CuInF4 (C2/m)

The starting structure is that of CrF2 (P2_1/c), with Cr replaced by equal parts of Cu and In in one ordered arrangement.

Quantum ESPRESSO relaxed the cell in PBEsol, with GBRV 1.5 ultrasoft PBEsol pseudopotentials, cutoffs of 50 Ry for the orbitals and 400 Ry for the density, and Gaussian smearing of 0.02 eV. A copy was also relaxed with the machine-learned potential PET-MAD-S 1.6.

Computing times, on virtual CPUs of a shared server
Method | k-points | One run
PBEsol (Quantum ESPRESSO) | 7×5×5 | 1.8 min on 2 CPUs
PET-MAD-S 1.6 | n/a | under 1 s on 1 CPU
One run is the wall time to compute the 6-atom cell from scratch, at fixed geometry with those k-points, plus any analysis of its bands, orbitals and charges, which differs between methods.

The crystal is monoclinic (C2/m). Its primitive cell in extended XYZ format, in Å:
6
Lattice="3.3448 0.1249 0.0728 0.1633 5.0283 0.1678 -0.4691 0.1436 5.0098" pbc="T T T"
F 1.548 4.118 1.159
F -0.097 1.64 1.642
F -0.209 3.532 3.536
F 1.491 1.179 4.091
Cu 0 0 0
In 1.519 2.648 2.625

In has 6 F at 2.08 to 2.14 Å; Cu has 6 F at 1.93 to 2.40 Å.

Method | Band gap (eV) | Formation energy (eV/atom) | Volume per atom (Å³) | Highest TO phonon at Γ (cm⁻¹)
PBEsol | 0.15 | −1.919 | 14.04 | n/a
PET-MAD-S 1.6 | n/a | −2.193 | 14.15 | 485

At 0 K, PBEsol in the program VASP finds a vibration that is very soft or unstable. Local-orbital PBE+U+D3(BJ) in the program SIESTA relaxes the crystal into a higher symmetry, or very nearly so.